Relaxed structures: Ba3NiRu2Ir3As6

In Ba3NiRu2Ir3As6, a fraction x of the As atoms was replaced by Sb. Every composition used one cell of 15 atoms with 6 of these sites, and the atoms and the lattice relaxed.

Ba3NiRu2Ir3Sb2As4 (P1), relaxed in PBEsol:
15
Lattice="-0.0028 0.0019 5.8829 -3.722 -5.1555 -2.9413 7 -5.1991 2.9365" pbc="T T T"
Sb 2.006 -7.24 0.013
Ba -1.418 -6.76 -0.005
Ba -0.005 -0.015 0
Ni 4.042 -6.885 1.522
Ir 1.646 -5.195 1.513
Ru -0.766 -3.454 1.502
As 4.329 -8.806 2.941
As -0.314 -5.37 2.939
As 3.593 -4.966 2.917
Ir 4.038 -6.856 4.35
Ru 1.648 -5.192 4.352
Ir -0.794 -3.461 4.384
As 5.892 -6.725 5.891
Ba 4.715 -3.602 5.89
Sb 1.314 -3.142 5.872

Ba3NiRu2Ir3Sb4As2 (C2), relaxed in PBEsol:
{"group": "C2", "cell": {"a": 12.852, "b": 6.022, "c": 10.879, "beta": 125.54}, "sites": [["As", "4c", 0.1884, 0.1666, 0.662], ["Ba", "2a", 0, 0.6685, 0], ["Ba", "4c", 0.1743, 0.1646, 0.341], ["Ir", "2b", 0, 0.941, 0.5], ["Ir", "4c", 0.1731, 0.4127, 0.825], ["Ni", "2b", 0, 0.3927, 0.5], ["Ru", "4c", 0.1713, 0.9227, 0.8262], ["Sb", "4c", 0.0243, 0.6632, 0.3378], ["Sb", "4c", 0.1355, 0.1692, 0.9933]]}

Ba3NiRu2Ir3Sb5As (P1), relaxed in PBEsol:
15
Lattice="-0.0049 -0.0028 6.0517 -3.8345 -5.2126 -3.0202 7.2285 -5.275 3.0225" pbc="T T T"
Sb 2.083 -7.34 0.01
Ba -0.061 -0.089 -0.009
Ni 4.211 -6.97 1.403
Ir 1.657 -5.311 1.519
Ru -0.718 -3.39 1.563
Sb 4.45 -8.925 3.021
Sb -0.41 -5.506 3.047
Sb 3.743 -5.015 2.983
Ba 2.335 -1.738 3.034
As -1.089 -1.502 3.037
Ru 1.694 -5.29 4.535
Ir -0.727 -3.378 4.513
Ir 4.199 -6.927 4.64
Ba 4.845 -3.597 6.043
Sb 1.347 -3.245 6.061

Ba3NiRu2Ir3Sb6 (F222), relaxed in PBEsol:
{"group": "F222", "cell": {"a": 6.097, "b": 12.988, "c": 18.089}, "sites": [["Ba", "4b", 0, 0, 0.5], ["Ba", "8g", 0, 0, 0.1664], ["Ir", "4d", 0.25, 0.25, 0.75], ["Ir", "8h", 0.25, 0.25, 0.0843], ["Ni", "4c", 0.25, 0.25, 0.25], ["Ru", "8h", 0.25, 0.25, 0.5848], ["Sb", "8f", 0, 0.1401, 0], ["Sb", "16k", 0.0034, 0.14, 0.3315]]}
